Relaxed structures: Ag3Cd

Films of Ag3Cd with (100) faces were cut to different thicknesses. Each has the bulk's composition, and bare surfaces. Indices refer to the conventional cell of the ordered crystal (Pnnm). On the hexagonal axes of the simpler crystal in which Ag and Cd aren't told apart, (100) is of the type {10-10}. The in-plane lattice was held at the bulk's, and all atoms relaxed.

Ag3Cd (Pnnm), relaxed in PBEsol (Quantum ESPRESSO):
{"group": "Pnnm", "cell": {"a": 4.977, "b": 9.46, "c": 2.941}, "sites": [["Ag", "2a", 0, 0, 0], ["Ag", "4g", 0.1593, 0.249, 0.5], ["Cd", "2c", 0, 0.5, 0]]}

The (100) surface of Ag3Cd (Pnnm), 5.0 Å film, relaxed in PBEsol (Quantum ESPRESSO):
8
Lattice="9.4599 0 0 0 2.9406 0 0 0 17.0794" pbc="T T F"
Cd 0 1.47 6.641
Ag 2.341 0 7.326
Ag 7.119 0 7.327
Ag 4.73 1.47 7.765
Ag 0 0 9.315
Ag 2.389 1.47 9.752
Ag 7.071 1.47 9.753
Cd 4.73 0 10.438

The (100) surface of Ag3Cd (Pnnm), 7.5 Å film, relaxed in PBEsol (Quantum ESPRESSO):
12
Lattice="9.4599 0 0 0 2.9406 0 0 0 19.5701" pbc="T T F"
Ag 2.381 0 6.713
Cd 9.421 1.47 7.179
Ag 4.725 1.47 7.299
Ag 7.084 0 7.979
Ag 2.34 1.47 9.125
Ag 0 0 9.785
Cd 4.73 0 9.785
Ag 7.12 1.47 10.445
Ag 2.376 0 11.591
Ag 4.735 1.47 12.271
Cd 0.039 1.47 12.391
Ag 7.079 0 12.857

The (100) surface of Ag3Cd (Pnnm), 10.0 Å film, relaxed in PBEsol (Quantum ESPRESSO):
16
Lattice="9.4599 0 0 0 2.9406 0 0 0 22.0608" pbc="T T F"
Ag 2.39 0 6.662
Cd 9.415 1.47 7.178
Ag 4.734 1.47 7.294
Ag 7.09 0 8.027
Ag 2.345 1.47 9.069
Cd 4.755 0 9.794
Ag 9.45 0 9.766
Ag 7.121 1.47 10.552
Ag 2.391 0 11.509
Cd 0.025 1.47 12.267
Ag 4.72 1.47 12.294
Ag 7.075 0 12.992
Ag 2.36 1.47 14.033
Ag 0.004 0 14.766
Cd 4.685 0 14.883
Ag 7.12 1.47 15.399
